Relaxed structures: Au5Cu

One point defect at a time was put into Au5Cu: Cu vacancy; Au vacancy (next to 10 Au and 2 Cu); O interstitial. The perfect cell has 36 atoms. Its lattice was held, and the atoms relaxed.

Au5Cu (P-62m), relaxed in PBEsol:
{"group": "P-62m", "cell": {"a": 4.905, "c": 4.669}, "sites": [["Au", "2c", "1/3", "2/3", 0], ["Au", "3g", 0, 0.6733, 0.5], ["Cu", "1a", 0, 0, 0]]}

Au5Cu (P-62m), relaxed in r2SCAN+rVV10:
{"group": "P-62m", "cell": {"a": 4.927, "c": 4.683}, "sites": [["Au", "2c", "1/3", "2/3", 0], ["Au", "3g", 0, 0.6742, 0.5], ["Cu", "1a", 0, 0, 0]]}

A neutral Cu vacancy in Au5Cu (P-62m), 36-atom cell, relaxed in r2SCAN:
{"group": "P-6m2", "cell": {"a": 8.585, "c": 9.42}, "sites": [["Au", "6l", 0.0011, 0.3321, 0], ["Au", "6m", 0.3352, 0.0012, 0.5], ["Au", "6n", 0.1086, 0.2172, 0.251], ["Au", "6n", 0.116, 0.558, 0.2493], ["Au", "6n", 0.4484, 0.2242, 0.2482], ["Cu", "1b", 0, 0, 0.5], ["Cu", "1c", "1/3", "2/3", 0], ["Cu", "1d", "1/3", "2/3", 0.5], ["Cu", "1e", "2/3", "1/3", 0], ["Cu", "1f", "2/3", "1/3", 0.5]]}

A neutral Cu vacancy in Au5Cu (P-62m), 36-atom cell, relaxed in PBEsol:
{"group": "P-6m2", "cell": {"a": 8.496, "c": 9.338}, "sites": [["Au", "6l", 0.0009, 0.3319, 0], ["Au", "6m", 0.3346, 0.0008, 0.5], ["Au", "6n", 0.109, 0.218, 0.2504], ["Au", "6n", 0.1152, 0.5576, 0.2492], ["Au", "6n", 0.4477, 0.2239, 0.2486], ["Cu", "1b", 0, 0, 0.5], ["Cu", "1c", "1/3", "2/3", 0], ["Cu", "1d", "1/3", "2/3", 0.5], ["Cu", "1e", "2/3", "1/3", 0], ["Cu", "1f", "2/3", "1/3", 0.5]]}

A neutral Cu vacancy in Au5Cu (P-62m), 36-atom cell, relaxed in r2SCAN+rVV10:
{"group": "P-6m2", "cell": {"a": 8.535, "c": 9.366}, "sites": [["Au", "6l", 0.0009, 0.3318, 0], ["Au", "6m", 0.3348, 0.0009, 0.5], ["Au", "6n", 0.1086, 0.2172, 0.2504], ["Au", "6n", 0.1158, 0.5579, 0.2493], ["Au", "6n", 0.4483, 0.2242, 0.2485], ["Cu", "1b", 0, 0, 0.5], ["Cu", "1c", "1/3", "2/3", 0], ["Cu", "1d", "1/3", "2/3", 0.5], ["Cu", "1e", "2/3", "1/3", 0], ["Cu", "1f", "2/3", "1/3", 0.5]]}

A neutral Au vacancy (next to 10 Au and 2 Cu) in Au5Cu (P-62m), 36-atom cell, relaxed in r2SCAN:
{"group": "Amm2", "cell": {"a": 9.42, "b": 8.585, "c": 14.87}, "sites": [["Au", "2a", 0, 0, 0.2243], ["Au", "2a", 0, 0, 0.558], ["Au", "2a", 0, 0, 0.891], ["Au", "2b", 0.5, 0, 0.5535], ["Au", "2b", 0.5, 0, 0.892], ["Au", "4d", 0, 0.1629, 0.0543], ["Au", "4d", 0, 0.163, 0.7207], ["Au", "4d", 0, 0.1631, 0.3882], ["Au", "4e", 0.5, 0.1575, 0.3774], ["Au", "4e", 0.5, 0.16, 0.0573], ["Au", "4e", 0.5, 0.1661, 0.7186], ["Au", "8f", 0.2512, 0.1673, 0.8334], ["Au", "8f", 0.2525, 0.1685, 0.5008], ["Au", "8f", 0.2554, 0.1627, 0.1691], ["Cu", "4c", 0.2496, 0, 0.335], ["Cu", "4c", 0.2517, 0, 0.667], ["Cu", "4c", 0.2521, 0, 0.0033]]}

A neutral Au vacancy (next to 10 Au and 2 Cu) in Au5Cu (P-62m), 36-atom cell, relaxed in PBEsol:
{"group": "Amm2", "cell": {"a": 9.338, "b": 8.496, "c": 14.715}, "sites": [["Au", "2a", 0, 0, 0.2243], ["Au", "2a", 0, 0, 0.5578], ["Au", "2a", 0, 0, 0.891], ["Au", "2b", 0.5, 0, 0.554], ["Au", "2b", 0.5, 0, 0.8912], ["Au", "4d", 0, 0.1634, 0.0548], ["Au", "4d", 0, 0.1637, 0.721], ["Au", "4d", 0, 0.1638, 0.3886], ["Au", "4e", 0.5, 0.1585, 0.3791], ["Au", "4e", 0.5, 0.1606, 0.0572], ["Au", "4e", 0.5, 0.1671, 0.7192], ["Au", "8f", 0.2509, 0.1673, 0.8332], ["Au", "8f", 0.2524, 0.1682, 0.5005], ["Au", "8f", 0.255, 0.1632, 0.1686], ["Cu", "4c", 0.2496, 0, 0.3346], ["Cu", "4c", 0.2516, 0, 0.0025], ["Cu", "4c", 0.2517, 0, 0.667]]}

A neutral Au vacancy (next to 10 Au and 2 Cu) in Au5Cu (P-62m), 36-atom cell, relaxed in r2SCAN+rVV10:
{"group": "Amm2", "cell": {"a": 9.366, "b": 8.535, "c": 14.782}, "sites": [["Au", "2a", 0, 0, 0.2245], ["Au", "2a", 0, 0, 0.558], ["Au", "2a", 0, 0, 0.8912], ["Au", "2b", 0.5, 0, 0.5534], ["Au", "2b", 0.5, 0, 0.8918], ["Au", "4d", 0, 0.163, 0.0547], ["Au", "4d", 0, 0.1632, 0.7208], ["Au", "4d", 0, 0.1633, 0.3883], ["Au", "4e", 0.5, 0.1577, 0.3774], ["Au", "4e", 0.5, 0.1601, 0.0572], ["Au", "4e", 0.5, 0.1661, 0.7186], ["Au", "8f", 0.251, 0.1671, 0.8335], ["Au", "8f", 0.2525, 0.1684, 0.5008], ["Au", "8f", 0.2556, 0.1626, 0.1692], ["Cu", "4c", 0.2499, 0, 0.3347], ["Cu", "4c", 0.2516, 0, 0.6669], ["Cu", "4c", 0.2517, 0, 0.0029]]}

A neutral O interstitial in Au5Cu (P-62m), 36-atom cell, relaxed in r2SCAN:
37
Lattice="7.4348 4.2925 0 7.4348 -4.2925 0 0 0 -9.42" pbc="T T T"
Cu 7.436 -4.291 -9.388
Au 7.422 1.418 -9.409
Au 4.952 2.845 -9.409
O 9.304 -1.055 -8.679
Au 13.232 -0.018 -7.092
Au 5.755 1.382 -7.085
Au 10.724 1.404 -7.074
Au 8.238 2.865 -7.092
Au 8.198 -2.971 -6.959
Au 5.774 -1.402 -7.026
Au 3.334 0.007 -7.026
Au 10.771 -1.405 -6.848
Au 8.268 0.04 -6.848
Au 7.421 -1.48 -4.651
Cu 4.941 -0.026 -4.702
Cu 9.902 -0.019 -4.652
Au 2.443 1.394 -4.651
Au 7.4 1.445 -4.669
Au 12.393 1.402 -4.743
Au 4.986 2.839 -4.669
Au 9.888 2.849 -4.743
Cu 7.415 4.258 -4.662
Au 10.729 1.413 -2.476
Au 5.746 -1.413 -2.391
Au 10.72 -1.417 -2.351
Au 3.338 -0.022 -2.391
Au 8.283 -0.01 -2.351
Au 8.238 -2.901 -2.276
Au 13.254 -0.014 -2.346
Au 5.757 1.386 -2.324
Au 8.23 2.886 -2.346
Cu 10.075 0.28 -0.291
Au 7.241 -1.449 -0.007
Cu 4.943 -0.023 -0.001
Au 2.559 1.254 -0.007
Au 12.387 1.421 -0.019
Au 9.907 2.853 -0.019

A neutral O interstitial in Au5Cu (P-62m), 36-atom cell, relaxed in PBEsol:
37
Lattice="7.3577 4.248 0 7.3577 -4.248 0 0 0 -9.3381" pbc="T T T"
Cu 4.895 -0.017 -9.332
Au 7.351 1.4 -9.317
Au 4.895 2.819 -9.317
Cu 7.357 4.246 -9.307
O 9.218 -1.027 -8.593
Au 5.712 -1.397 -6.972
Au 3.293 0 -6.972
Au 13.094 -0.018 -7.021
Au 5.697 1.372 -7.012
Au 10.609 1.383 -7.016
Au 8.153 2.835 -7.021
Au 8.121 -2.926 -6.916
Au 10.66 -1.403 -6.802
Au 8.17 0.034 -6.802
Cu 4.89 -0.027 -4.664
Au 12.263 1.384 -4.704
Au 9.782 2.816 -4.704
Au 7.342 -1.466 -4.613
Cu 9.797 -0.023 -4.616
Au 2.417 1.377 -4.613
Au 7.323 1.421 -4.623
Au 4.927 2.804 -4.623
Cu 7.337 4.212 -4.628
Au 10.623 1.407 -2.459
Au 5.688 -1.402 -2.366
Au 3.3 -0.022 -2.366
Au 8.153 -2.87 -2.266
Au 10.611 -1.407 -2.328
Au 8.191 -0.01 -2.328
Au 13.109 -0.014 -2.321
Au 5.7 1.376 -2.29
Au 8.149 2.85 -2.321
Cu 9.975 0.285 -0.303
Au 7.185 -1.435 -0.011
Au 2.523 1.257 -0.011
Au 12.264 1.412 -0.014
Au 9.806 2.831 -0.014

A neutral O interstitial in Au5Cu (P-62m), 36-atom cell, relaxed in r2SCAN+rVV10:
37
Lattice="7.3911 4.2673 0 7.3911 -4.2673 0 0 0 -9.3656" pbc="T T T"
Cu 4.915 -0.022 -9.364
Au 7.381 1.406 -9.349
Au 4.918 2.828 -9.349
Cu 7.39 4.265 -9.336
O 9.253 -1.043 -8.621
Au 5.739 -1.395 -6.989
Au 3.313 0.005 -6.989
Au 13.157 -0.016 -7.048
Au 5.722 1.376 -7.038
Au 10.659 1.393 -7.036
Au 8.189 2.852 -7.048
Au 8.155 -2.944 -6.93
Au 10.711 -1.399 -6.813
Au 8.215 0.042 -6.813
Cu 4.913 -0.026 -4.676
Au 12.32 1.393 -4.717
Au 9.828 2.831 -4.717
Au 7.377 -1.471 -4.626
Cu 9.843 -0.02 -4.626
Au 2.429 1.386 -4.626
Au 7.357 1.434 -4.639
Au 4.954 2.821 -4.639
Cu 7.372 4.234 -4.639
Au 10.667 1.407 -2.463
Au 5.712 -1.406 -2.377
Au 3.317 -0.023 -2.377
Au 8.189 -2.885 -2.269
Au 10.656 -1.411 -2.334
Au 8.233 -0.011 -2.334
Au 13.173 -0.015 -2.329
Au 5.723 1.378 -2.304
Au 8.182 2.866 -2.329
Cu 10.017 0.282 -0.293
Au 7.205 -1.444 -0.01
Au 2.539 1.25 -0.01
Au 12.316 1.414 -0.017
Au 9.849 2.838 -0.017
